Relaxed structures: Cs2PdH4

In Cs2PdH4, a fraction x of the Cs atoms was replaced by Rb. Every composition used one cell of 14 atoms with 4 of these sites, and the atoms and the lattice relaxed.

Cs2PdH4 (P42/mnm), relaxed in optB86b-vdW (VASP):
{"group": "P4_2/mnm", "cell": {"a": 6.133, "c": 8.737}, "sites": [["Cs", "4d", 0, 0.5, 0.25], ["H", "4e", 0, 0, 0.1903], ["H", "4f", 0.1918, 0.1918, 0], ["Pd", "2a", 0, 0, 0]]}

Cs3RbPd2H8 (P-4), relaxed in PBEsol (our DFT code):
{"group": "P-4", "cell": {"a": 6.04, "c": 8.693}, "sites": [["Cs", "1a", 0, 0, 0], ["Cs", "1b", 0, 0, 0.5], ["Cs", "1d", 0.5, 0.5, 0.5], ["H", "2g", 0, 0.5, 0.054], ["H", "2g", 0, 0.5, 0.4328], ["H", "4h", 0.2042, 0.3191, 0.2427], ["Pd", "2g", 0, 0.5, 0.2431], ["Rb", "1c", 0.5, 0.5, 0]]}

CsRbPdH4 (P-4n2), relaxed in PBEsol (our DFT code):
{"group": "P-4n2", "cell": {"a": 5.979, "c": 8.628}, "sites": [["Cs", "2a", 0, 0, 0], ["H", "4f", 0.1949, 0.3051, 0.25], ["H", "4h", 0, 0.5, 0.0592], ["Pd", "2c", 0, 0.5, 0.25], ["Rb", "2b", 0, 0, 0.5]]}

CsRbPdH4 (P-4n2), relaxed in optB86b-vdW (VASP):
{"group": "P-4n2", "cell": {"a": 5.996, "c": 8.594}, "sites": [["Cs", "2a", 0, 0, 0], ["H", "4f", 0.1962, 0.3038, 0.25], ["H", "4h", 0, 0.5, 0.0566], ["Pd", "2c", 0, 0.5, 0.25], ["Rb", "2b", 0, 0, 0.5]]}

Rb2PdH4 (P42/mnm), relaxed in optB86b-vdW (VASP):
{"group": "P4_2/mnm", "cell": {"a": 5.818, "c": 8.437}, "sites": [["H", "4e", 0, 0, 0.1969], ["H", "4f", 0.2021, 0.2021, 0], ["Pd", "2a", 0, 0, 0], ["Rb", "4d", 0, 0.5, 0.25]]}
